SeSi3O8 (C2)

This crystal was built from TeSi3O8 (C2; itself made from SiO2 by substitution) by replacing Te by Se.

How was it computed?
We optimised the atoms and lattice with plane-wave PBEsol in VASP, keeping the symmetry. We then ran the hybrid HSE06@PBE (GPAW) on the result. For comparison we relaxed it with the machine-learned potential MACE-MPA-0.

Computing times, on virtual CPUs of a shared server
Method | k-points | One run
PBEsol (VASP) | 5×5×3 | not given
HSE06@PBE (GPAW) | 3×3×2 | 3.2 min on 2 CPUs
MACE-MPA-0 | n/a | 1.4 s on 1 CPU
One run is the wall time to compute the 12-atom cell from scratch, at fixed geometry with those k-points, plus any analysis of its bands, orbitals and charges, which differs between methods.

The HSE06@PBE k-mesh misses a band edge, which was reached by a step of 0.12 eV along the PBEsol bands.

Where are the atoms?
data_SeSi3O8
_symmetry_space_group_name_H-M 'C2'
_symmetry_Int_Tables_number 5
_cell_length_a 7.4
_cell_length_b 6.215
_cell_length_c 7.575
_cell_angle_alpha 90
_cell_angle_beta 96.17
_cell_angle_gamma 90
loop_
_atom_site_label
_atom_site_fract_x
_atom_site_fract_y
_atom_site_fract_z
O1 0.3364 0.4634 0.0611
O2 0.1565 0.0686 0.5862
O3 0.0703 0.6745 0.1735
O4 0.1241 0.2665 0.2846
Si1 0.2193 0.4878 0.2284
Si2 0 0.8175 0
Se1 0 0.2609 0.5

Si has 4 O at 1.62 to 1.67 Å; Se has 4 O at 1.74 to 1.96 Å.

What does the calculation predict?
Band gap (eV): PBEsol gives 3.93, HSE06@PBE gives 5.50
Formation energy (eV/atom): PBEsol gives −2.250
Volume per atom (Å³): PBEsol gives 14.43, MACE-MPA-0 gives 15.09
Bulk modulus (GPa): MACE-MPA-0 gives 24

In PBEsol the gap is nearly direct; the valence edge is mainly O p; the conduction edge is mainly Se p and O p.

What is known of its stability?
At 0 K, MACE-MPA-0 finds a vibration that is very soft or unstable.